Crystal record: HfNb2TaC4 (P4mm)

This crystal was derived from HfZr2TaC4 (P4mm; itself made from HfC by substitution) by replacing Zr by Nb.

How was it computed?
The DFT code relaxed the cell in PBEsol, with the DFT code's soft PAW datasets, plane waves to 420 eV, Gaussian smearing of 0.1 eV. A copy was also relaxed with the machine-learned potential SevenNet-l3i5.

Computing times, on virtual CPUs of a shared Intel Xeon (Granite Rapids) server
Method | k-points | One run
PBEsol | 11×11×4 | 56 s on 1 CPU
r2SCAN | 11×11×4 | 52 s on 1 CPU
SevenNet-l3i5 | n/a | under 1 s on 1 CPU
One run is the wall time to compute the 8-atom cell from scratch, at fixed geometry with those k-points, plus any analysis of its bands, orbitals and charges, which differs between methods.

The formation energy's elemental references include diamond-cubic C. The resistivity is only the part that phonons cause in a perfect, ordered crystal, by the Boltzmann equation with harmonic phonons and no thermal expansion. In tests, half of 39 compounds measured 1.2 to 2 times PBEsol's, in part from their defects. A third measured more, carbides often several times as much, and a few somewhat less. Spin-orbit coupling is left out, and can matter with Hf or Ta: in tests with Ta, W, Re, Ir and Pt, leaving it out put the resistivity 4 to 36% low. The mean over directions is the inverse of the mean conductivity, and is near a polycrystal's value.

Where are the atoms?
The crystal is tetragonal (P4mm). Its primitive cell in POSCAR format:
HfNb2TaC4
1.0
3.1698 0 0
0 3.1698 0
0 0 8.9696
C Nb Hf Ta
4 2 1 1
Direct
0 0 0.2524
0.5 0.5 0.4981
0 0 0.7476
0.5 0.5 0.0031
0 0 0.5025
0.5 0.5 0.7464
0 0 0.9983
0.5 0.5 0.2516

What does the calculation predict?
Property | Method and value
Formation energy (eV/atom) | PBEsol gives −0.744, SevenNet-l3i5 gives −0.685
Volume per atom (Å³) | PBEsol gives 11.27, SevenNet-l3i5 gives 11.67
Resistivity from phonons at 300 K (mean over directions), in μΩ cm | PBEsol gives 28.1
Bulk modulus (GPa) | PBEsol gives 306, SevenNet-l3i5 gives 287

It has no band gap in PBEsol, and the states at the Fermi level are mainly Nb d and C p.

What is known of its stability?
At 0 K, PBEsol finds no imaginary vibration in a supercell of 144 atoms.